Crystal record: Y2Pt4PbGe (P-6m2)

This crystal was derived from YPt2Sn (P63/mmc) by replacing Sn by Pb, then making a 2 + 2 superlattice of Pb and Ge (0001) planes.

We optimised the atoms and lattice with plane-wave r2SCAN in VASP, keeping the symmetry. We then ran optB88-vdW (VASP) on the result. For comparison we relaxed it with PBEsol (GPAW) and the machine-learned potential PET-OMat-S.

Computing times, on virtual CPUs of a shared Intel Xeon server
Method | k-points | One run
r2SCAN (VASP) | 9×9×2 | not given
r2SCAN (GPAW) | 9×9×2 | 8.8 min on 8 CPUs
PBEsol (GPAW) | 9×9×2 | 4.1 min on 8 CPUs
optB88-vdW (VASP) | 9×9×2 | not given
SCAN+rVV10 (VASP) | 9×9×2 | not given
PET-OMat-S | n/a | under 1 s on 1 CPU
One run is the wall time to compute the 16-atom cell from scratch, at fixed geometry with those k-points, plus any analysis of its bands, orbitals and charges, which differs between methods.

The density of states is a broadened average over interpolated bands, and can be 20% or more from the value at the Fermi level itself.

The crystal is hexagonal (P-6m2). Its primitive cell in extended XYZ format, in Å:
16
Lattice="4.481 0 0 -2.2405 3.8806 0 0 0 18.3505" pbc="T T T"
Y 0 2.587 2.294
Y 0 2.587 11.469
Y 2.24 1.294 6.731
Y 2.24 1.294 16.207
Ge 0 0 0.102
Ge 0 0 4.486
Pb 0 0 9.089
Pb 0 0 13.849
Pt 0 2.587 5.258
Pt 0 2.587 14.776
Pt 2.24 1.294 3.795
Pt 2.24 1.294 12.877
Pt 2.24 1.294 0.793
Pt 2.24 1.294 10.061
Pt 0 2.587 8.162
Pt 0 2.587 17.68

Formation energy (eV/atom): r2SCAN gives −0.931, PBEsol gives −0.855, PET-OMat-S gives −0.855
Volume per atom (Å³): r2SCAN gives 19.94, PBEsol gives 19.44, PET-OMat-S gives 20.33
Bulk modulus (GPa): PET-OMat-S gives 118
Density of states within 0.4 eV of E_F (states/eV per atom): r2SCAN gives 0.42, PBEsol gives 0.45, optB88-vdW gives 0.47

It has no band gap in r2SCAN.

At 0 K, PET-OMat-S finds no imaginary vibration in a supercell of 64 atoms.